Relaxed structures: Cd3S2Se

The amount of As in Cd3S2Se was varied, by putting it in place of one Se atom (site 2 of 2) in cells of 36 and 24 atoms. In each cell the atoms and the lattice relaxed.

As substituting for Se (site 2 of 2) in Cd3S2Se (P3m1), 16.7% As, relaxed in r2SCAN (VASP):
{"group": "P31m", "cell": {"a": 7.28, "c": 20.816}, "sites": [["As", "1a", 0, 0, 0.3812], ["Cd", "1a", 0, 0, 0.5058], ["Cd", "1a", 0, 0, 0.9922], ["Cd", "2b", "1/3", "2/3", 0.5072], ["Cd", "2b", "1/3", "2/3", 0.9925], ["Cd", "3c", 0, 0.3236, 0.3297], ["Cd", "3c", 0, 0.3341, 0.6693], ["Cd", "3c", 0, 0.6666, 0.8311], ["Cd", "3c", 0, 0.6685, 0.168], ["S", "1a", 0, 0, 0.8703], ["S", "2b", "1/3", "2/3", 0.8704], ["S", "3c", 0, 0.3346, 0.5469], ["S", "3c", 0, 0.3352, 0.2074], ["S", "3c", 0, 0.6673, 0.7087], ["Se", "2b", "1/3", "2/3", 0.3777], ["Se", "3c", 0, 0.6669, 0.0405]]}

As substituting for Se (site 2 of 2) in Cd3S2Se (P3m1), 16.7% As, relaxed in PBEsol (GPAW):
{"group": "P31m", "cell": {"a": 7.196, "c": 20.592}, "sites": [["As", "1a", 0, 0, 0.6185], ["Cd", "1a", 0, 0, 0.008], ["Cd", "1a", 0, 0, 0.4937], ["Cd", "2b", "1/3", "2/3", 0.0077], ["Cd", "2b", "1/3", "2/3", 0.4928], ["Cd", "3c", 0, 0.3314, 0.8319], ["Cd", "3c", 0, 0.3334, 0.1689], ["Cd", "3c", 0, 0.6657, 0.3307], ["Cd", "3c", 0, 0.6762, 0.6705], ["S", "1a", 0, 0, 0.1298], ["S", "2b", "1/3", "2/3", 0.1297], ["S", "3c", 0, 0.3326, 0.2913], ["S", "3c", 0, 0.6648, 0.7926], ["S", "3c", 0, 0.6654, 0.4531], ["Se", "2b", "1/3", "2/3", 0.6222], ["Se", "3c", 0, 0.3331, 0.9594]]}

As substituting for Se (site 2 of 2) in Cd3S2Se (P3m1), 16.7% As, relaxed in PBE (CP2K):
{"group": "P31m", "cell": {"a": 7.364, "c": 21.057}, "sites": [["As", "1a", 0, 0, 0.6188], ["Cd", "1a", 0, 0, 0.0077], ["Cd", "1a", 0, 0, 0.494], ["Cd", "2b", "1/3", "2/3", 0.0076], ["Cd", "2b", "1/3", "2/3", 0.4924], ["Cd", "3c", 0, 0.3317, 0.8322], ["Cd", "3c", 0, 0.3333, 0.1689], ["Cd", "3c", 0, 0.6658, 0.3306], ["Cd", "3c", 0, 0.6759, 0.6706], ["S", "1a", 0, 0, 0.1297], ["S", "2b", "1/3", "2/3", 0.1296], ["S", "3c", 0, 0.3327, 0.2912], ["S", "3c", 0, 0.6651, 0.7928], ["S", "3c", 0, 0.6654, 0.4529], ["Se", "2b", "1/3", "2/3", 0.6221], ["Se", "3c", 0, 0.3332, 0.9597]]}

As substituting for Se (site 2 of 2) in Cd3S2Se (P3m1), 25% As, spin-polarized, relaxed in r2SCAN (VASP):
24
Lattice="4.1951 0 0 -2.0975 3.633 0 0 0 41.7601" pbc="T T T"
Cd 0 0 0.122
S 0 0 2.661
Cd 0 2.422 3.485
S 0 2.422 6.03
Cd 2.098 1.211 6.86
S 2.098 1.211 9.401
Cd 0 0 10.271
As 0 0 12.918
Cd 2.098 1.211 14.052
S 2.098 1.211 16.598
Cd 0 2.422 17.429
Se 0 2.422 20.081
Cd 0 0 21.089
S 0 0 23.629
Cd 0 2.422 24.452
S 0 2.422 26.999
Cd 2.098 1.211 27.826
S 2.098 1.211 30.372
Cd 0 0 31.201
Se 0 0 33.853
Cd 2.098 1.211 34.857
S 2.098 1.211 37.397
Cd 0 2.422 38.224
Se 0 2.422 40.874

As substituting for Se (site 2 of 2) in Cd3S2Se (P3m1), 25% As, spin-polarized, relaxed in PBEsol (GPAW):
24
Lattice="4.1444 0 0 -2.0722 3.5892 0 0 0 41.3702" pbc="T T T"
Cd 0 0 0.127
S 0 0 2.63
Cd 0 2.393 3.457
S 0 2.393 5.968
Cd 2.072 1.196 6.798
S 2.072 1.196 9.309
Cd 0 0 10.178
As 0 0 12.797
Cd 2.072 1.196 13.936
S 2.072 1.196 16.449
Cd 0 2.393 17.271
Se 0 2.393 19.896
Cd 0 0 20.901
S 0 0 23.412
Cd 0 2.393 24.226
S 0 2.393 26.746
Cd 2.072 1.196 27.564
S 2.072 1.196 30.084
Cd 0 0 30.903
Se 0 0 33.528
Cd 2.072 1.196 34.533
S 2.072 1.196 37.041
Cd 0 2.393 37.862
Se 0 2.393 40.483

As substituting for Se (site 2 of 2) in Cd3S2Se (P3m1), 25% As, spin-polarized, relaxed in PBE (CP2K):
24
Lattice="4.2424 0 0 -2.1212 3.674 0 0 0 42.2806" pbc="T T T"
Cd 0 0 0.121
S 0 0 2.686
Cd 0 2.449 3.528
S 0 2.449 6.095
Cd 2.121 1.225 6.939
S 2.121 1.225 9.508
Cd 0 0 10.389
As 0 0 13.076
Cd 2.121 1.225 14.247
S 2.121 1.225 16.82
Cd 0 2.449 17.663
Se 0 2.449 20.347
Cd 0 0 21.366
S 0 0 23.933
Cd 0 2.449 24.766
S 0 2.449 27.338
Cd 2.121 1.225 28.171
S 2.121 1.225 30.745
Cd 0 0 31.582
Se 0 0 34.268
Cd 2.121 1.225 35.285
S 2.121 1.225 37.853
Cd 0 2.449 38.695
Se 0 2.449 41.377
